Relaxed structures: AuAsTe

In AuAsTe, every Te atom was replaced by S or Se. Each began in the structure of AuAsTe, and the atoms and the lattice relaxed within its symmetry.

AuAsTe (Cm), relaxed in rVV10 (our DFT code):
{"group": "Cm", "cell": {"a": 8.093, "b": 6.326, "c": 6.464, "beta": 108.63}, "sites": [["As", "4b", 0.3197, 0.2006, 0.2624], ["Au", "4b", 0.0012, 0.2497, 0.9987], ["Te", "4b", 0.1702, 0.2463, 0.6849]]}

AuAsTe (Cm), relaxed in LDA (GPAW):
{"group": "Cm", "cell": {"a": 7.833, "b": 6.044, "c": 6.184, "beta": 108.64}, "sites": [["As", "4b", 0.3203, 0.2055, 0.2708], ["Au", "4b", 0.0009, 0.2498, 0.9975], ["Te", "4b", 0.17, 0.2474, 0.6777]]}

AuAsTe (Cm), relaxed in HSE06+D3(BJ) (our DFT code):
{"group": "Cm", "cell": {"a": 7.848, "b": 5.939, "c": 6.16, "beta": 108.22}, "sites": [["As", "4b", 0.3183, 0.2062, 0.2713], ["Au", "4b", 0.0011, 0.2497, 0.9982], ["Te", "4b", 0.1718, 0.2473, 0.6765]]}

AuAsTe (Cm), relaxed in optB88-vdW (CP2K):
{"group": "Cm", "cell": {"a": 8.075, "b": 6.308, "c": 6.488, "beta": 108.37}, "sites": [["As", "4b", 0.3178, 0.2009, 0.2594], ["Au", "4b", 0.0013, 0.2495, 0.9993], ["Te", "4b", 0.172, 0.2466, 0.6873]]}

AuAsS (Cm), unstable to distortion according to a learned potential, relaxed in rVV10 (our DFT code):
{"group": "Cm", "cell": {"a": 8.375, "b": 5.706, "c": 5.84, "beta": 109.21}, "sites": [["As", "4b", 0.3715, 0.2277, 0.3142], ["Au", "4b", 0.0007, 0.2507, 0.9829], ["S", "4b", 0.1188, 0.25, 0.649]]}

AuAsS (Cm), unstable to distortion according to a learned potential, relaxed in LDA (GPAW) (doubtful: it relaxed to a cell whose proportions differ from the given one's by over 8%):
{"group": "Cm", "cell": {"a": 7.593, "b": 5.496, "c": 5.8, "beta": 111.1}, "sites": [["As", "4b", 0.3535, 0.2295, 0.2989], ["Au", "4b", 0.4972, 0.25, 0.9791], ["S", "4b", 0.1404, 0.2493, 0.668]]}

AuAsS (Cm), unstable to distortion according to a learned potential, relaxed in optB88-vdW (CP2K):
{"group": "Cm", "cell": {"a": 8.283, "b": 5.638, "c": 5.846, "beta": 109.92}, "sites": [["As", "4b", 0.3676, 0.2287, 0.3087], ["Au", "4b", 0.0009, 0.2506, 0.9824], ["S", "4b", 0.1226, 0.2503, 0.6549]]}

AuAsSe (Cm), relaxed in r2SCAN+D3(BJ) (our DFT code):
{"group": "Cm", "cell": {"a": 7.917, "b": 5.653, "c": 6.107, "beta": 111.49}, "sites": [["As", "4b", 0.3503, 0.218, 0.2807], ["Au", "4b", 0.0002, 0.2502, 0.9902], ["Se", "4b", 0.1406, 0.2487, 0.675]]}

AuAsSe (Cm), relaxed in rVV10 (our DFT code):
{"group": "Cm", "cell": {"a": 8.214, "b": 5.77, "c": 6.185, "beta": 110.39}, "sites": [["As", "4b", 0.3547, 0.2197, 0.288], ["Au", "4b", 0.0011, 0.2506, 0.9915], ["Se", "4b", 0.1353, 0.2491, 0.6665]]}

AuAsSe (Cm), relaxed in LDA (GPAW):
{"group": "Cm", "cell": {"a": 7.579, "b": 5.566, "c": 5.97, "beta": 108.35}, "sites": [["As", "4b", 0.3209, 0.2228, 0.2871], ["Au", "4b", 0.4984, 0.2503, 0.9881], ["Se", "4b", 0.1718, 0.2474, 0.6707]]}

AuAsSe (Cm), relaxed in HSE06+D3(BJ) (our DFT code):
{"group": "Cm", "cell": {"a": 7.851, "b": 5.572, "c": 5.947, "beta": 110.61}, "sites": [["As", "4b", 0.3525, 0.2209, 0.2906], ["Au", "4b", 0.0002, 0.2501, 0.9894], ["Se", "4b", 0.1385, 0.248, 0.6659]]}

AuAsSe (Cm), held on the lattice of AuAsTe, relaxed in r2SCAN+D3(BJ) (our DFT code):
{"group": "Cm", "cell": {"a": 7.912, "b": 6.197, "c": 6.312, "beta": 108.71}, "sites": [["As", "4b", 0.317, 0.1951, 0.2517], ["Au", "4b", 0.4989, 0.2506, 0.9898], ["Se", "4b", 0.1752, 0.1903, 0.7045]]}

AuAsSe (Cm), held on the lattice of AuAsTe, relaxed in rVV10 (our DFT code):
{"group": "Cm", "cell": {"a": 8.112, "b": 6.325, "c": 6.475, "beta": 109.29}, "sites": [["As", "4b", 0.3218, 0.1966, 0.2542], ["Au", "4b", 0.4993, 0.2508, 0.9905], ["Se", "4b", 0.17, 0.1916, 0.7013]]}

AuAsSe (Cm), held on the lattice of AuAsTe, relaxed in LDA (GPAW):
{"group": "Cm", "cell": {"a": 7.83, "b": 6.043, "c": 6.184, "beta": 108.65}, "sites": [["As", "4b", 0.3161, 0.2037, 0.2562], ["Au", "4b", 0.4981, 0.2508, 0.9864], ["Se", "4b", 0.1769, 0.2301, 0.7034]]}

AuAsSe (Cm), held on the lattice of AuAsTe, relaxed in HSE06+D3(BJ) (our DFT code):
{"group": "Cm", "cell": {"a": 7.846, "b": 5.933, "c": 6.161, "beta": 108.17}, "sites": [["As", "4b", 0.3157, 0.2025, 0.2593], ["Au", "4b", 0.4985, 0.2503, 0.9884], ["Se", "4b", 0.177, 0.1976, 0.6982]]}
